Computed properties of RuTiV2O8 (Imm2)

RuTiV2O8 was modelled from HfTiV2O8 (Imm2; itself made from TiO2 by substitution) by replacing Hf by Ru.

The DFT code relaxed the cell in LDA, with the DFT code's soft PAW datasets, plane waves to 420 eV, Gaussian smearing of 0.1 eV. A copy was also relaxed with the machine-learned potential MACE-MPA-0 and r2SCAN+D3(BJ)-ATM.

Computing times, on virtual CPUs of a shared Intel Xeon (Granite Rapids) server
Method | k-points | One run
LDA | 8×8×8 | 76 s on 2 CPUs
r2SCAN+D3(BJ)-ATM | 8×8×8 | 2.1 min on 2 CPUs
HSE06 | 4×4×4 | 3.3 min on 2 CPUs
MACE-MPA-0 | n/a | under 1 s on 1 CPU
One run is the wall time to compute the 12-atom cell from scratch, at fixed geometry with those k-points, plus any analysis of its bands, orbitals and charges, which differs between methods.

The density of states is a broadened average over interpolated bands, and can be 20% or more from the value at the Fermi level itself.

The crystal is orthorhombic (Imm2). Its primitive cell in POSCAR format:
RuTiV2O8
1.0
-3.2419 3.2125 -2.8004
3.2419 -3.2125 -2.8004
-3.2419 -3.2125 2.8004
O Ti V Ru
8 1 2 1
Direct
0.7479 0.4485 0.7006
0.2968 0.51 0.7868
0.7233 0.51 0.2132
0.7479 0.0473 0.2994
0.2386 0.9394 0.7008
0.7939 0.9858 0.8081
0.1777 0.9858 0.1919
0.2386 0.5379 0.2992
0.5182 0.0182 0.5
0.0232 0.5232 0.5
0.7313 0.7313 0
0.2626 0.2626 0

Method | Formation energy (eV/atom) | Volume per atom (Å³) | Bulk modulus (GPa) | Density of states within 0.4 eV of E_F (states/eV per atom)
LDA | −2.554 | 9.72 | n/a | 0.33
MACE-MPA-0 | n/a | 10.62 | 201 | n/a
r2SCAN+D3(BJ)-ATM | −2.425 | 10.06 | n/a | 0.29

It has no band gap in LDA, and the states at the Fermi level are mainly V d and Ru d.

At 0 K, MACE-MPA-0 finds no imaginary vibration at the zone centre.